Relaxed structures: Hf6FeTe2

In Hf6FeTe2, one Te atom in 6 was replaced by P or Cl. All runs used one cell of 27 atoms, in which the atoms and the lattice relaxed.

Hf6FeTe2 (P31m), relaxed in r2SCAN (VASP):
{"group": "P31m", "cell": {"a": 7.716, "c": 3.531}, "sites": [["Fe", "1a", 0, 0, 0.0002], ["Hf", "3c", 0, 0.2385, 0.4999], ["Hf", "3c", 0, 0.6011, 0], ["Te", "2b", "1/3", "2/3", 0.5]]}

Hf6FeTe2 (P31m), relaxed in PBEsol (VASP):
{"group": "P31m", "cell": {"a": 7.67, "c": 3.495}, "sites": [["Fe", "1a", 0, 0, 0.9998], ["Hf", "3c", 0, 0.2394, 0.5], ["Hf", "3c", 0, 0.6024, 0.0001], ["Te", "2b", "1/3", "2/3", 0.5]]}

P substituting for Te in Hf6FeTe2 (P31m), 1 in 6, relaxed in r2SCAN (VASP):
{"group": "R3", "cell": {"a": 13.258, "c": 10.55}, "sites": [["Fe", "9b", 0.0003, 0.3327, 0.9999], ["Hf", "9b", 0.0633, 0.8728, 0.3433], ["Hf", "9b", 0.0641, 0.8731, 0.657], ["Hf", "9b", 0.0672, 0.8671, 0.9998], ["Hf", "9b", 0.1588, 0.4135, 0.8346], ["Hf", "9b", 0.1595, 0.4126, 0.497], ["Hf", "9b", 0.1627, 0.4171, 0.1684], ["P", "3a", 0, 0, 0.5002], ["Te", "3a", 0, 0, 0.1669], ["Te", "3a", 0, 0, 0.833], ["Te", "9b", 0.0021, 0.6679, 0.8333]]}

P substituting for Te in Hf6FeTe2 (P31m), 1 in 6, relaxed in PBEsol (VASP):
{"group": "R3", "cell": {"a": 13.182, "c": 10.445}, "sites": [["Fe", "9b", 0.0003, 0.3344, 0.3333], ["Hf", "9b", 0.0639, 0.8732, 0.0094], ["Hf", "9b", 0.0644, 0.8733, 0.3243], ["Hf", "9b", 0.0683, 0.8674, 0.6664], ["Hf", "9b", 0.1593, 0.4137, 0.5006], ["Hf", "9b", 0.1599, 0.4127, 0.1643], ["Hf", "9b", 0.1635, 0.4178, 0.8351], ["P", "3a", 0, 0, 0.1669], ["Te", "3a", 0, 0, 0.5001], ["Te", "3a", 0, 0, 0.8332], ["Te", "9b", 0.0019, 0.6677, 0.5]]}

Cl substituting for Te in Hf6FeTe2 (P31m), 1 in 6, relaxed in r2SCAN (VASP):
{"group": "R3", "cell": {"a": 13.334, "c": 10.499}, "sites": [["Cl", "3a", 0, 0, 0.4992], ["Fe", "9b", 0.0011, 0.3339, 0], ["Hf", "9b", 0.0652, 0.8674, 0.3368], ["Hf", "9b", 0.066, 0.8669, 0.6643], ["Hf", "9b", 0.0669, 0.8672, 0.9993], ["Hf", "9b", 0.1595, 0.4139, 0.8338], ["Hf", "9b", 0.1597, 0.4127, 0.4985], ["Hf", "9b", 0.16, 0.4129, 0.1678], ["Te", "3a", 0, 0, 0.1689], ["Te", "3a", 0, 0, 0.8299], ["Te", "9b", 0.0021, 0.6674, 0.8334]]}

Cl substituting for Te in Hf6FeTe2 (P31m), 1 in 6, relaxed in PBEsol (VASP):
{"group": "R3", "cell": {"a": 13.242, "c": 10.398}, "sites": [["Cl", "3a", 0, 0, 0.1662], ["Fe", "9b", 0.0011, 0.334, 0.6667], ["Hf", "9b", 0.0658, 0.8681, 0.0039], ["Hf", "9b", 0.0666, 0.8679, 0.3304], ["Hf", "9b", 0.0679, 0.8676, 0.6661], ["Hf", "9b", 0.1599, 0.414, 0.5], ["Hf", "9b", 0.1601, 0.413, 0.1654], ["Hf", "9b", 0.1609, 0.4137, 0.8347], ["Te", "3a", 0, 0, 0.4972], ["Te", "3a", 0, 0, 0.8352], ["Te", "9b", 0.0021, 0.6675, 0.5001]]}
